Hexagonal Hf6CoS2 from first principles

Hf6CoS2 was modelled from Hf6CoSe2 (P-62m) by replacing Se by S.

r2SCAN: meta-GGA DFT (our DFT code), gave the structure
HSE06: hybrid DFT (our DFT code), at the r2SCAN geometry
PBEsol: plane-wave DFT (our DFT code), relaxed for itself
PET-OMat-S: machine-learned potential, relaxed for itself

Computing times, on virtual CPUs of a shared AMD EPYC server
Method | k-points | One run
r2SCAN (our DFT code) | 5×5×9 | 54 s on 1 CPU
r2SCAN (VASP) | 5×5×9 | not given
PBEsol (our DFT code) | 5×5×9 | 46 s on 1 CPU
r2SCAN+rVV10 (our DFT code) | 5×5×9 | 40 s on 1 CPU
OFR2 (VASP) | 5×5×9 | not given
HSE06 (our DFT code) | 5×5×9 | 73 s on 8 CPUs
PET-OMat-S | n/a | under 1 s on 1 CPU
PBEsol+DMFT (w2dynamics) | 10×6×6 | not given
One run is the wall time to compute the 9-atom cell from scratch, at fixed geometry with those k-points, plus any analysis of its bands, orbitals and charges, which differs between methods. DMFT's k-points and times are for primitive cells, which can have fewer atoms, and one run covers its bands and all the iterations of its loop.

The properties listed below are for a state with no moment on Co. The formation energy's elemental references include the S8 molecule. HSE06 tends to make a metal's bands too wide and its moments too large, so a GGA is often nearer to measurement. The density of states is a broadened average over interpolated bands, and can be 20% or more from the value at the Fermi level itself.

The crystal is hexagonal (P-62m). Its primitive cell in extended XYZ format, in Å:
9
Lattice="6.2815 0 -3.6266 -6.2815 0 -3.6266 0 3.4761 0" pbc="T T T"
Co 0 0 0
S 2.094 1.738 -3.627
S -2.094 1.738 -3.627
Hf -3.675 0 -2.122
Hf 3.675 0 -2.122
Hf 0 0 -3.009
Hf -1.565 1.738 -0.904
Hf 1.565 1.738 -0.904
Hf 0 1.738 -5.446

Formation energy (eV/atom): r2SCAN gives −0.720, PBEsol gives −0.767, PET-OMat-S gives −0.643
Volume per atom (Å³): r2SCAN gives 17.60, PBEsol gives 17.17, PET-OMat-S gives 17.84
Bulk modulus (GPa): PBEsol gives 150, PET-OMat-S gives 131
Density of states at E_F (states/eV per atom): r2SCAN gives 0.49, HSE06 gives 0.40, PBEsol gives 0.54
Shear modulus (GPa): PBEsol gives 77, PET-OMat-S gives 63
Debye temperature from elasticity (K): PBEsol gives 316, PET-OMat-S gives 288

It has no band gap in r2SCAN, and the states at the Fermi level are mainly Hf d. It has none in HSE06 either. Dynamical mean-field theory (PBEsol+DMFT in w2dynamics; U = 7.3 eV and J = 0.88 eV on Co d; a static U of 3 eV on S p) describes the paramagnet at 600 K. Such results depend on U and J, and some true Mott insulators stay metals. The paramagnet is a Fermi liquid. It has a mass enhancement of 1.0 and no large unscreened d moment.

At 0 K, PBEsol finds no imaginary vibration at the zone centre.